Orthorhombic MnFeP2O8 from first principles

The starting structure is Materials Project mp-764401.

Method
VASP relaxed the atoms and the lattice in PBE+U, with PBE PAW potentials (O, P, Mn_pv, Fe_pv), a 520 eV cutoff, Gaussian smearing of 0.05 eV, U = 3.9 eV on Mn d, U = 5.3 eV on Fe d and 4×5×2 k-points along the computed cell's own vectors. r2SCAN was run once at that geometry, with no U, from the same starting spins. The spins are collinear and spin–orbit coupling is left out, so no moment has an orbital part. An atom's moment is the part within a sphere round it, so the atoms' moments needn't add up to the cell's. In a test, such moments on V to Ni lay typically 0.2 to 0.4 μB from measured ordered moments. In a test, a search of spin orders like the one below ended with antiparallel spins for three in four known antiferromagnets, and with parallel ones for seven in eight ferromagnets.

Computing times, on virtual CPUs of a shared Intel Xeon server
Method | k-points | Work | Runs | Total CPU time
PBE+U (VASP) | 4×5×2 | 1 cell of 24 atoms, relaxed | 6 | 2.6 h
r2SCAN (VASP) | 4×5×2 | 1 cell of 24 atoms, fixed geometry | 1 | 74 min
A total includes any relaxation, mostly from another method's geometry, and further runs for band edges, spin states, other properties or references, whose cells and meshes can differ.

The PBE+U formation energy is against the pure elements, each relaxed by the same method but with no U on Mn or Fe. It includes the fitted corrections of Wang et al. (2021) that the Materials Project uses: −0.687 eV for each O, −1.668 eV for each Mn and −2.256 eV for each Fe. In a test on known compounds, such values lay typically 0.05 eV per atom from measured enthalpies, and over 0.18 in one case of ten. It doesn't show whether the crystal is stable against other compounds.

Results
Property | Method and value
Net spin moment of the 24-atom cell | PBE+U gives 0.00 μB, r2SCAN gives 0.00 μB
Formation energy | PBE+U gives −2.387 eV/atom
Volume | PBE+U gives 11.97 Å³ per atom

In PBE+U the state given has antiparallel spins that cancel, and a gap at the computed k-points. Its spins started with sizes of 5 μB on Mn and 5 μB on Fe. The crystal was first relaxed from a start with parallel spins, and two other patterns of signs were then tried at that geometry. The lower lay 22 meV per atom of Fe or Mn below the first state, so it was relaxed in its turn and is the one given. The first had parallel spins, with a net moment of 18.00 μB for this cell. An order that wasn't tried may lie lower. The relaxation kept the symmetry of the atoms and their starting spins. Any distortions of under 0.02 Å were then averaged out.

Structure
The crystal is orthorhombic (Pmc21). Its 24-atom cell in fractional coordinates:
a, b, c = 5.953, 4.883, 9.887 Å; α, β, γ = 90°, 90°, 90°
O 0.5 0.107 0.9438
O 0.5 0.893 0.4438
O 0 0.0441 0.8769
O 0 0.9559 0.3769
O 0.5 0.5303 0.621
O 0.5 0.4697 0.121
O 0 0.5897 0.5553
O 0 0.4103 0.0553
O 0.7992 0.5025 0.8307
O 0.2008 0.5025 0.8307
O 0.7992 0.4975 0.3307
O 0.2008 0.4975 0.3307
O 0.2953 0.9874 0.6676
O 0.7047 0.9874 0.6676
O 0.2953 0.0126 0.1676
O 0.7047 0.0126 0.1676
P 0 0.351 0.9039
P 0 0.649 0.4039
P 0.5 0.8443 0.5981
P 0.5 0.1557 0.0981
Mn 0.5 0.6741 0.2833
Mn 0.5 0.3259 0.7833
Fe 0 0.8028 0.7215
Fe 0 0.1972 0.2215

Spin moments in μB, in the same order of atoms:
PBE+U: 0.00 0.00 0.09 −0.09 0.03 −0.03 0.07 −0.07 0.06 0.06 −0.06 −0.06 0.06 0.06 −0.06 −0.06 0.00 0.00 0.00 0.00 3.88 −3.88 4.34 −4.34
r2SCAN: −0.02 0.02 0.11 −0.11 0.01 −0.01 0.09 −0.09 0.06 0.06 −0.06 −0.06 0.07 0.07 −0.07 −0.07 −0.01 0.01 0.00 0.00 3.75 −3.75 4.16 −4.16